Computed properties of Ca2Mg3Ir (P63/mmc)

The starting structure is a calculated one from the Open Quantum Materials Database.

How was it computed?
Structure relaxed by r2SCAN in our DFT code. Also run on that structure: the hybrid HSE06 (our DFT code). Relaxed separately: PBEsol (our DFT code) and the machine-learned potential PET-OMat-S.

Computing times, on virtual CPUs of a shared AMD EPYC server
Method | k-points | One run
r2SCAN (our DFT code) | 6×6×3 | 50 s on 1 CPU
r2SCAN (VASP) | 6×6×3 | not given
PBEsol (our DFT code) | 6×6×3 | 24 s on 1 CPU
mBEEF (VASP) | 6×6×3 | not given
r2SCAN+D3(BJ) (our DFT code) | 6×6×3 | 18 s on 1 CPU
HSE06 (our DFT code) | 6×6×3 | 32 s on 6 CPUs
PET-OMat-S | n/a | under 1 s on 1 CPU
One run is the wall time to compute the 12-atom cell from scratch, at fixed geometry with those k-points, plus any analysis of its bands, orbitals and charges, which differs between methods.

HSE06 tends to make a metal's bands too wide and its moments too large, so a GGA is often nearer to measurement. The density of states is a broadened average over interpolated bands, and can be 20% or more from the value at the Fermi level itself.

Where are the atoms?
The crystal is hexagonal (P63/mmc). Its primitive cell in POSCAR format:
Ca2Mg3Ir
1.0
5.9224 0 0
-2.9612 5.1289 0
0 0 9.1838
Mg Ca Ir
6 4 2
Direct
0.8426 0.6852 0.25
0.1574 0.3148 0.75
0.1574 0.8426 0.75
0.8426 0.1574 0.25
0.3148 0.1574 0.25
0.6852 0.8426 0.75
0.3333 0.6667 0.0505
0.6667 0.3333 0.9495
0.6667 0.3333 0.5505
0.3333 0.6667 0.4495
0 0 0
0 0 0.5

What does the calculation predict?
Property | r2SCAN | HSE06 | PBEsol | PET-OMat-S
Formation energy (eV/atom) | −0.226 | n/a | −0.190 | −0.215
Volume per atom (Å³) | 23.25 | n/a | 22.71 | 23.54
Bulk modulus (GPa) | n/a | n/a | 51 | 44
Density of states within 0.4 eV of E_F (states/eV per atom) | 0.56 | 0.49 | 0.59 | n/a
Shear modulus (GPa) | n/a | n/a | 23 | 20
Debye temperature from elasticity (K) | n/a | n/a | 277 | 256
Highest phonon at Γ (cm⁻¹) | n/a | n/a | 366 | 344

It has no band gap in r2SCAN. It has none in HSE06 either.

What is known of its stability?
At 0 K, PBEsol finds no imaginary vibration at the zone centre.